Relaxed structures: GeSi6C7

In GeSi6C7, every Ge atom was replaced by Zr, Nb, Hf or Pb. Each began in the structure of GeSi6C7, and the atoms and the lattice relaxed within its symmetry.

NbSi6C7 (R3m), held on the lattice of GeSi6C7, relaxed in PBE:
{"group": "R3m", "cell": {"a": 3.118, "c": 53.558}, "sites": [["C", "3a", 0, 0, 0.0309], ["C", "3a", 0, 0, 0.2261], ["C", "3a", 0, 0, 0.3184], ["C", "3a", 0, 0, 0.4674], ["C", "3a", 0, 0, 0.6057], ["C", "3a", 0, 0, 0.7549], ["C", "3a", 0, 0, 0.8467], ["Nb", "3a", 0, 0, 0.7151], ["Si", "3a", 0, 0, 0.191], ["Si", "3a", 0, 0, 0.2833], ["Si", "3a", 0, 0, 0.4321], ["Si", "3a", 0, 0, 0.5706], ["Si", "3a", 0, 0, 0.8116], ["Si", "3a", 0, 0, 0.9961]]}
